Relaxed structures: SnTe3

Films of SnTe3 with (110) faces were cut to different thicknesses. Each has the bulk's composition, and bare surfaces. The in-plane lattice was held at the bulk's, and all atoms relaxed.

SnTe3 (P4/mmm), relaxed in LDA (CP2K):
{"group": "P4/mmm", "cell": {"a": 4.408, "c": 6.389}, "sites": [["Sn", "1a", 0, 0, 0], ["Te", "1b", 0, 0, 0.5], ["Te", "1c", 0.5, 0.5, 0], ["Te", "1d", 0.5, 0.5, 0.5]]}

The (110) surface of SnTe3 (P4/mmm), 9.4 Å film, relaxed in r2SCAN (our DFT code):
12
Lattice="6.4976 0 0 0 6.3145 0 0 0 19.2887" pbc="T T F"
Te 0 0 6.535
Te 3.249 0 6.628
Sn 0 3.157 6.568
Te 3.249 3.157 6.638
Sn 0 0 9.644
Te 3.249 0 9.644
Te 0 3.157 9.644
Te 3.249 3.157 9.644
Te 3.249 0 12.66
Sn 0 3.157 12.72
Te 3.249 3.157 12.651
Te 0 0 12.753

The (110) surface of SnTe3 (P4/mmm), 9.4 Å film, relaxed in PBEsol (our DFT code):
12
Lattice="6.4045 0 0 0 6.2426 0 0 0 19.2887" pbc="T T F"
Te 0 0 6.561
Sn 0 3.121 6.602
Te 3.202 0 6.654
Te 3.202 3.121 6.661
Sn 0 0 9.644
Te 3.202 0 9.644
Te 0 3.121 9.644
Te 3.202 3.121 9.644
Te 3.202 0 12.635
Te 3.202 3.121 12.628
Te 0 0 12.728
Sn 0 3.121 12.686

The (110) surface of SnTe3 (P4/mmm), 9.4 Å film, relaxed in LDA (CP2K):
12
Lattice="6.3891 0 0 0 6.2344 0 0 0 19.2887" pbc="T T F"
Te 0 0 6.579
Te 3.195 0 6.648
Sn 0 3.117 6.617
Te 3.195 3.117 6.652
Sn 0 0 9.644
Te 3.195 0 9.644
Te 0 3.117 9.644
Te 3.195 3.117 9.644
Te 3.195 0 12.641
Te 3.195 3.117 12.637
Te 0 0 12.709
Sn 0 3.117 12.671

The (110) surface of SnTe3 (P4/mmm), 12.6 Å film, relaxed in r2SCAN (our DFT code):
16
Lattice="6.4976 0 0 0 6.3145 0 0 0 22.433" pbc="T T F"
Te 0 0 6.438
Te 3.249 0 6.535
Sn 0 3.157 6.598
Te 3.249 3.157 6.567
Sn 0 0 9.383
Te 3.249 0 9.644
Te 0 3.157 9.572
Te 3.249 3.157 9.693
Te 3.249 0 12.74
Te 3.249 3.157 12.789
Te 0 0 12.861
Sn 0 3.157 13.05
Sn 0 0 15.835
Te 3.249 0 15.866
Te 3.249 3.157 15.898
Te 0 3.157 15.995

The (110) surface of SnTe3 (P4/mmm), 12.6 Å film, relaxed in PBEsol (our DFT code):
16
Lattice="6.4045 0 0 0 6.2426 0 0 0 22.433" pbc="T T F"
Te 0 0 6.472
Te 3.202 0 6.582
Te 3.202 3.121 6.631
Sn 0 3.121 6.68
Sn 0 0 9.422
Te 3.202 0 9.647
Te 0 3.121 9.651
Te 3.202 3.121 9.717
Te 3.202 0 12.716
Te 0 0 12.783
Te 3.202 3.121 12.787
Sn 0 3.121 13.011
Sn 0 0 15.753
Te 3.202 0 15.802
Te 3.202 3.121 15.851
Te 0 3.121 15.961

The (110) surface of SnTe3 (P4/mmm), 12.6 Å film, relaxed in LDA (CP2K):
16
Lattice="6.3891 0 0 0 6.2344 0 0 0 22.433" pbc="T T F"
Te 0 0 6.498
Te 3.195 0 6.576
Te 3.195 3.117 6.618
Sn 0 3.117 6.7
Sn 0 0 9.421
Te 3.195 0 9.646
Te 0 3.117 9.646
Te 3.195 3.117 9.713
Te 3.195 0 12.72
Te 0 0 12.787
Te 3.195 3.117 12.787
Sn 0 3.117 13.012
Sn 0 0 15.733
Te 3.195 0 15.815
Te 0 3.117 15.935
Te 3.195 3.117 15.857

The (110) surface of SnTe3 (P4/mmm), 15.7 Å film, relaxed in r2SCAN (our DFT code):
20
Lattice="6.4976 0 0 0 6.3145 0 0 0 25.5774" pbc="T T F"
Te 3.249 3.157 6.444
Te 0 0 6.481
Te 3.249 0 6.544
Sn 0 3.157 6.545
Sn 0 0 9.5
Te 3.249 0 9.593
Te 0 3.157 9.564
Te 3.249 3.157 9.646
Te 0 0 12.789
Te 3.249 0 12.789
Sn 0 3.157 12.789
Te 3.249 3.157 12.789
Te 3.249 3.157 15.932
Te 3.249 0 15.984
Te 0 3.157 16.013
Sn 0 0 16.077
Te 3.249 0 19.033
Sn 0 3.157 19.032
Te 0 0 19.096
Te 3.249 3.157 19.133

The (110) surface of SnTe3 (P4/mmm), 15.7 Å film, relaxed in PBEsol (our DFT code):
20
Lattice="6.4045 0 0 0 6.2426 0 0 0 25.5774" pbc="T T F"
Te 0 0 6.534
Te 3.202 3.121 6.543
Te 3.202 0 6.588
Sn 0 3.121 6.618
Sn 0 0 9.546
Te 3.202 0 9.641
Te 0 3.121 9.617
Te 3.202 3.121 9.675
Te 0 0 12.789
Te 3.202 0 12.789
Sn 0 3.121 12.789
Te 3.202 3.121 12.789
Te 3.202 0 15.936
Te 3.202 3.121 15.903
Sn 0 0 16.032
Te 0 3.121 15.96
Te 0 0 19.043
Te 3.202 0 18.99
Sn 0 3.121 18.959
Te 3.202 3.121 19.035

The (110) surface of SnTe3 (P4/mmm), 15.7 Å film, relaxed in LDA (CP2K):
20
Lattice="6.3891 0 0 0 6.2344 0 0 0 25.5774" pbc="T T F"
Te 3.195 3.117 6.545
Te 0 0 6.568
Te 3.195 0 6.588
Sn 0 3.117 6.643
Sn 0 0 9.557
Te 3.195 0 9.643
Te 0 3.117 9.625
Te 3.195 3.117 9.671
Te 0 0 12.789
Te 3.195 0 12.789
Sn 0 3.117 12.789
Te 3.195 3.117 12.789
Te 3.195 0 15.934
Te 3.195 3.117 15.906
Sn 0 0 16.021
Te 0 3.117 15.952
Sn 0 3.117 18.934
Te 0 0 19.009
Te 3.195 0 18.989
Te 3.195 3.117 19.033

The (110) surface of SnTe3 (P4/mmm), 18.9 Å film, relaxed in r2SCAN (our DFT code):
24
Lattice="6.4976 0 0 0 6.3145 0 0 0 28.7217" pbc="T T F"
Te 0 0 6.371
Te 3.249 0 6.422
Sn 0 3.157 6.561
Te 3.249 3.157 6.593
Sn 0 0 9.345
Te 3.249 0 9.502
Te 0 3.157 9.54
Te 3.249 3.157 9.583
Te 3.249 0 12.52
Te 0 0 12.723
Te 3.249 3.157 12.662
Sn 0 3.157 12.942
Sn 0 0 15.78
Te 0 3.157 15.998
Te 3.249 0 16.06
Te 3.249 3.157 16.202
Te 3.249 0 19.138
Te 0 0 19.181
Te 3.249 3.157 19.22
Sn 0 3.157 19.376
Te 3.249 0 22.129
Sn 0 0 22.161
Te 3.249 3.157 22.3
Te 0 3.157 22.35

The (110) surface of SnTe3 (P4/mmm), 18.9 Å film, relaxed in PBEsol (our DFT code):
24
Lattice="6.4045 0 0 0 6.2426 0 0 0 28.7217" pbc="T T F"
Te 0 0 6.446
Te 3.202 0 6.502
Sn 0 3.121 6.699
Te 3.202 3.121 6.741
Sn 0 0 9.43
Te 3.202 0 9.584
Te 0 3.121 9.672
Te 3.202 3.121 9.706
Te 3.202 0 12.594
Te 0 0 12.705
Te 3.202 3.121 12.796
Sn 0 3.121 12.958
Sn 0 0 15.764
Te 3.202 0 15.926
Te 0 3.121 16.017
Te 3.202 3.121 16.128
Te 0 0 19.05
Te 3.202 0 19.015
Te 3.202 3.121 19.138
Sn 0 3.121 19.291
Sn 0 0 22.022
Te 3.202 0 21.981
Te 3.202 3.121 22.22
Te 0 3.121 22.276

The (110) surface of SnTe3 (P4/mmm), 18.9 Å film, relaxed in LDA (CP2K):
24
Lattice="6.3891 0 0 0 6.2344 0 0 0 28.7217" pbc="T T F"
Te 0 0 6.487
Te 3.195 0 6.509
Sn 0 3.117 6.724
Te 3.195 3.117 6.73
Sn 0 0 9.44
Te 3.195 0 9.585
Te 0 3.117 9.674
Te 3.195 3.117 9.706
Te 3.195 0 12.605
Te 0 0 12.727
Te 3.195 3.117 12.797
Sn 0 3.117 12.969
Sn 0 0 15.753
Te 3.195 0 15.925
Te 0 3.117 15.995
Te 3.195 3.117 16.116
Te 0 0 19.048
Te 3.195 0 19.016
Te 3.195 3.117 19.137
Sn 0 3.117 19.282
Sn 0 0 21.998
Te 3.195 0 21.992
Te 0 3.117 22.235
Te 3.195 3.117 22.213
